Relaxed structures: CdInAlO4

In CdInAlO4, every Cd atom was replaced by Mg or Zn. Each began in the structure of CdInAlO4, and the atoms and the lattice relaxed within its symmetry.

CdInAlO4 (R3m), relaxed in PBEsol (Quantum ESPRESSO):
{"group": "R3m", "cell": {"a": 3.313, "c": 26.96}, "sites": [["Al", "3a", 0, 0, 0.2159], ["Cd", "3a", 0, 0, 0.7777], ["In", "3a", 0, 0, 0.9905], ["O", "3a", 0, 0, 0.1475], ["O", "3a", 0, 0, 0.2861], ["O", "3a", 0, 0, 0.6978], ["O", "3a", 0, 0, 0.8845]]}

CdInAlO4 (R3m), relaxed in PBE+D4+U (VASP):
{"group": "R3m", "cell": {"a": 3.33, "c": 27.154}, "sites": [["Al", "3a", 0, 0, 0.7841], ["Cd", "3a", 0, 0, 0.2222], ["In", "3a", 0, 0, 0.0097], ["O", "3a", 0, 0, 0.1155], ["O", "3a", 0, 0, 0.302], ["O", "3a", 0, 0, 0.7144], ["O", "3a", 0, 0, 0.8521]]}

CdInAlO4 (R3m), relaxed in RPBE (SIESTA):
{"group": "R3m", "cell": {"a": 3.411, "c": 27.417}, "sites": [["Al", "3a", 0, 0, 0.2158], ["Cd", "3a", 0, 0, 0.779], ["In", "3a", 0, 0, 0.9902], ["O", "3a", 0, 0, 0.1474], ["O", "3a", 0, 0, 0.2856], ["O", "3a", 0, 0, 0.6979], ["O", "3a", 0, 0, 0.8841]]}

MgInAlO4 (R3m), relaxed in PBE+D4+U (VASP):
{"group": "R3m", "cell": {"a": 3.292, "c": 25.236}, "sites": [["Al", "3a", 0, 0, 0.2119], ["In", "3a", 0, 0, 0.9966], ["Mg", "3a", 0, 0, 0.785], ["O", "3a", 0, 0, 0.1378], ["O", "3a", 0, 0, 0.2856], ["O", "3a", 0, 0, 0.7062], ["O", "3a", 0, 0, 0.877]]}

MgInAlO4 (R3m), relaxed in RPBE (SIESTA):
{"group": "R3m", "cell": {"a": 3.36, "c": 25.603}, "sites": [["Al", "3a", 0, 0, 0.7881], ["In", "3a", 0, 0, 0.0039], ["Mg", "3a", 0, 0, 0.2146], ["O", "3a", 0, 0, 0.1229], ["O", "3a", 0, 0, 0.2942], ["O", "3a", 0, 0, 0.7146], ["O", "3a", 0, 0, 0.8617]]}

ZnInAlO4 (R3m), relaxed in PBEsol (Quantum ESPRESSO):
{"group": "R3m", "cell": {"a": 3.254, "c": 25.619}, "sites": [["Al", "3a", 0, 0, 0.2129], ["In", "3a", 0, 0, 0.9956], ["O", "3a", 0, 0, 0.1392], ["O", "3a", 0, 0, 0.2863], ["O", "3a", 0, 0, 0.7048], ["O", "3a", 0, 0, 0.8797], ["Zn", "3a", 0, 0, 0.7814]]}

ZnInAlO4 (R3m), relaxed in PBE+D4+U (VASP):
{"group": "R3m", "cell": {"a": 3.258, "c": 25.535}, "sites": [["Al", "3a", 0, 0, 0.2123], ["In", "3a", 0, 0, 0.9964], ["O", "3a", 0, 0, 0.1382], ["O", "3a", 0, 0, 0.2858], ["O", "3a", 0, 0, 0.7063], ["O", "3a", 0, 0, 0.8787], ["Zn", "3a", 0, 0, 0.7824]]}

ZnInAlO4 (R3m), relaxed in RPBE (SIESTA):
{"group": "R3m", "cell": {"a": 3.337, "c": 26.097}, "sites": [["Al", "3a", 0, 0, 0.2128], ["In", "3a", 0, 0, 0.9953], ["O", "3a", 0, 0, 0.1397], ["O", "3a", 0, 0, 0.2857], ["O", "3a", 0, 0, 0.7047], ["O", "3a", 0, 0, 0.8793], ["Zn", "3a", 0, 0, 0.7825]]}

MgInAlO4 (R3m), held on the lattice of CdInAlO4, relaxed in PBEsol (Quantum ESPRESSO):
{"group": "R3m", "cell": {"a": 3.313, "c": 26.96}, "sites": [["Al", "3a", 0, 0, 0.7873], ["In", "3a", 0, 0, 0.0048], ["Mg", "3a", 0, 0, 0.2162], ["O", "3a", 0, 0, 0.1218], ["O", "3a", 0, 0, 0.2955], ["O", "3a", 0, 0, 0.7146], ["O", "3a", 0, 0, 0.8597]]}

MgInAlO4 (R3m), held on the lattice of CdInAlO4, relaxed in PBE+D4+U (VASP):
{"group": "R3m", "cell": {"a": 3.33, "c": 27.154}, "sites": [["Al", "3a", 0, 0, 0.7876], ["In", "3a", 0, 0, 0.0047], ["Mg", "3a", 0, 0, 0.216], ["O", "3a", 0, 0, 0.122], ["O", "3a", 0, 0, 0.2948], ["O", "3a", 0, 0, 0.7151], ["O", "3a", 0, 0, 0.8599]]}

MgInAlO4 (R3m), held on the lattice of CdInAlO4, relaxed in RPBE (SIESTA):
{"group": "R3m", "cell": {"a": 3.411, "c": 27.417}, "sites": [["Al", "3a", 0, 0, 0.2125], ["In", "3a", 0, 0, 0.9948], ["Mg", "3a", 0, 0, 0.7857], ["O", "3a", 0, 0, 0.1406], ["O", "3a", 0, 0, 0.2845], ["O", "3a", 0, 0, 0.7044], ["O", "3a", 0, 0, 0.8775]]}
